BaSrSi12 (Amm2)

BaSrSi12 was built from SrSi6 (Cmcm) by replacing 50% of the Sr by Ba in an ordered pattern.

LDA: plane-wave DFT (VASP), gave the structure
PET-MAD-S 1.6: machine-learned potential, relaxed for itself
LAK: meta-GGA DFT (VASP), at the LDA geometry

Computing times, on virtual CPUs of a shared server
Method | k-points | One run
LDA (VASP) | 8×8×3 | 3.1 min on 2 CPUs
LAK (VASP) | 8×8×3 | 6.8 min on 4 CPUs
PET-MAD-S 1.6 | n/a | under 1 s on 1 CPU
One run is the wall time to compute the 14-atom cell from scratch, at fixed geometry with those k-points, plus any analysis of its bands, orbitals and charges, which differs between methods.

The density of states is a broadened average over interpolated bands, and can be 20% or more from the value at the Fermi level itself.

data_BaSrSi12
_symmetry_space_group_name_H-M 'Amm2'
_symmetry_Int_Tables_number 38
_cell_length_a 11.654
_cell_length_b 4.46
_cell_length_c 10.207
_cell_angle_alpha 90
_cell_angle_beta 90
_cell_angle_gamma 90
loop_
_atom_site_label
_atom_site_fract_x
_atom_site_fract_y
_atom_site_fract_z
Si1 0.347 0 0.023
Si2 0.1456 0 0.9777
Si3 0.2833 0 0.2471
Si4 0.2088 0 0.7535
Si5 0.1021 0 0.5567
Si6 0.3951 0 0.4421
Ba1 0.5 0 0.7275
Sr1 0 0 0.2724

Property | LDA | PET-MAD-S 1.6 | LAK
Formation energy (eV/atom) | −0.158 | −0.086 | n/a
Volume per atom (Å³) | 18.95 | 19.56 | n/a
Bulk modulus (GPa) | n/a | 71 | n/a
Density of states within 0.4 eV of E_F (states/eV per atom) | 0.29 | n/a | 0.23

It has no band gap in LDA.

At 0 K, PET-MAD-S 1.6 finds no imaginary vibration in a supercell of 56 atoms.